La2Cr2O3S2 (I4/mmm)

This crystal was built from La2Fe2O3S2 (I4/mmm) by replacing Fe by Cr.

Method
r2SCAN: meta-GGA DFT (our DFT code), gave the structure
PBEsol: plane-wave DFT (our DFT code), relaxed for itself
rev-vdW-DF2+SOC: plane-wave DFT (VASP), at the r2SCAN geometry

Computing times, on virtual CPUs of a shared AMD EPYC server
Method | k-points | One run
r2SCAN (our DFT code) | 8×8×8 | 1.7 min on 1 CPU
PBEsol (our DFT code) | 8×8×8 | 78 s on 1 CPU
rev-vdW-DF2+SOC (VASP) | 8×8×8 | not given
r2SCAN+rVV10 (our DFT code) | 8×8×8 | 48 s on 4 CPUs
HSE06 (our DFT code) | 8×8×8 | 42 s on 16 CPUs
PBEsol+DMFT (w2dynamics) | 8×8×8 | not given
One run is the wall time to compute the 9-atom cell from scratch, at fixed geometry with those k-points, plus any analysis of its bands, orbitals and charges, which differs between methods. DMFT's k-points and times are for primitive cells, which can have fewer atoms, and one run covers its bands and all the iterations of its loop.

r2SCAN tends to overstate a metal's moments. The formation energy's elemental references include the S8 molecule. The density of states is a broadened average over interpolated bands, and can be 20% or more from the value at the Fermi level itself. Bulk La2Cr2O3S2 was computed with parallel spins. At its relaxed geometry under PBEsol, the lower of two antiparallel starts ends about 185 meV per magnetic atom lower, so the moment, gap and stability given are not the ground state's. That test may not hold for r2SCAN, which finds much larger moments.

Structure
The crystal is tetragonal (I4/mmm). Its primitive cell in POSCAR format:
La2Cr2O3S2
1.0
0 -4.069 0
-4.069 0 0
2.0345 -2.0345 -8.9914
O S Cr La
3 2 2 2
Direct
0 0 0
0.75 0.75 0.5
0.25 0.25 0.5
0.4061 0.5939 0.1878
0.5939 0.4061 0.8122
0.5 0 0
0 0.5 0
0.1816 0.8184 0.6367
0.8184 0.1816 0.3633

Properties
Formation energy (eV/atom): r2SCAN gives −2.479, PBEsol gives −2.156
Spin moment per atom (μB): r2SCAN gives 0.89, PBEsol gives 0.40, rev-vdW-DF2+SOC gives 0.83
Volume per atom (Å³): r2SCAN gives 16.54, PBEsol gives 14.79
Density of states at E_F (states/eV per atom): r2SCAN gives 0.26, PBEsol gives 0.50, rev-vdW-DF2+SOC gives 0.42

It has no band gap in r2SCAN, and the states at the Fermi level are mainly Cr d. Dynamical mean-field theory (PBEsol+DMFT in w2dynamics; U = 5.7 eV and J = 0.7 eV on Cr d; a static U of 8 eV on O p and 3 eV on S p; no 4f states) describes the paramagnet at 600 K. Such results depend on U and J, and a gap is typically 0.6 eV off. The paramagnet is an insulator, whose states are 53% Cr d just below the gap and 79% just above. It has a gap of about 0.5 eV and unscreened d moments of up to 3.8 μB.

Stability
At 0 K, r2SCAN finds no imaginary vibration at the zone centre, though the machine-learned potential PET-OMat-S finds it unstable, with imaginary vibration at the zone centre (down to 34i cm⁻¹).